Relaxed structures: Mo3VS4Te4

One point defect at a time was put into Mo3VS4Te4: S vacancy (next to 3 Mo); Te-on-Mo antisite (3-fold site); Te vacancy (next to 1 Mo and 2 V). The perfect cell has 24 atoms. Its lattice was held, and the atoms relaxed.

Mo3VS4Te4 (Imm2), relaxed in rVV10:
{"group": "Imm2", "cell": {"a": 3.404, "b": 26.771, "c": 5.855}, "sites": [["Mo", "2a", 0, 0, 0.6393], ["Mo", "4d", 0, 0.25, 0.3857], ["S", "4d", 0, 0.304, 0.7185], ["S", "4d", 0, 0.4427, 0.2848], ["Te", "4d", 0, 0.0674, 0.2782], ["Te", "4d", 0, 0.1765, 0.7195], ["V", "2b", 0, 0.5, 0.5877]]}

A neutral S vacancy (next to 3 Mo) in Mo3VS4Te4 (Imm2), 24-atom cell, relaxed in rVV10:
23
Lattice="3.404 0 -5.8553 3.404 0 5.8553 1.702 -13.3855 2.9277" pbc="T T T"
Mo 3.384 -6.707 -2.324
Te 3.402 -1.808 -1.556
Te 5.106 -8.657 -1.394
S 5.106 -5.281 -1.35
Mo 5.103 -13.38 -0.739
Mo 1.702 -6.684 0.548
Mo 5.106 -6.707 0.606
S 1.701 -1.53 1.336
S 5.107 -1.533 1.33
Te 5.105 -11.572 1.37
S 3.364 -8.134 1.581
S 6.849 -8.134 1.581
Te 3.41 -4.731 1.562
Te 6.803 -4.732 1.562
V 3.406 -13.377 2.486
V 6.806 -13.376 2.484
Mo 3.424 -6.707 3.531
S 3.404 -11.85 4.263
S 6.808 -11.849 4.26
Te 3.405 -1.807 4.299
Te 5.106 -8.636 4.493
Mo 5.109 -13.381 5.113
Te 5.106 -11.577 7.224

A neutral Te-on-Mo antisite (3-fold site) in Mo3VS4Te4 (Imm2), 24-atom cell, relaxed in rVV10:
24
Lattice="3.404 0 -5.8553 3.404 0 5.8553 1.702 -13.3855 2.9277" pbc="T T T"
Mo 3.403 -6.644 -2.121
Te 3.4 -1.8 -1.722
Te 4.934 -8.734 -1.079
S 5.012 -5.196 -1.031
Mo 5.107 -13.383 -0.894
V 1.698 -0.005 -0.604
V 5.111 -0.03 -0.605
Mo 1.793 -6.7 0.85
Mo 5.014 -6.699 0.851
Te 5.115 -11.605 1.232
S 1.698 -1.526 1.177
S 5.11 -1.537 1.181
Te 3.403 -4.389 1.365
S 3.403 -8.478 1.567
S 6.807 -8.088 1.778
Te 6.808 -4.728 1.787
Mo 3.404 -0.009 2.043
Te 3.403 -6.604 3.253
S 6.804 -11.875 4.091
S 3.408 -11.85 4.107
Te 3.41 -1.823 4.148
Te 5.277 -8.735 4.776
S 5.199 -5.197 4.825
Te 5.097 -11.605 7.085

A neutral Te vacancy (next to 1 Mo and 2 V) in Mo3VS4Te4 (Imm2), 24-atom cell, spin-polarized, relaxed in rVV10:
23
Lattice="3.404 0 -5.8553 3.404 0 5.8553 1.702 -13.3855 2.9277" pbc="T T T"
Mo 3.403 -6.686 -2.229
Te 3.404 -1.8 -1.688
Te 5.103 -8.652 -1.264
S 5.108 -5.236 -1.248
Mo 5.106 -13.374 -0.866
Mo 1.704 -6.688 0.698
Mo 5.106 -6.694 0.698
S 1.692 -1.553 1.199
S 5.116 -1.553 1.199
Te 5.106 -11.526 1.256
S 3.402 -8.141 1.678
S 6.811 -8.138 1.679
Te 3.407 -4.726 1.673
Te 6.807 -4.728 1.666
Mo 3.404 -0.035 2.041
V 3.494 -13.35 2.437
V 6.718 -13.35 2.437
Mo 3.404 -6.693 3.625
S 3.448 -11.831 4.17
S 6.763 -11.831 4.17
Te 5.107 -8.65 4.603
S 5.103 -5.233 4.607
Te 5.106 -11.741 7.146
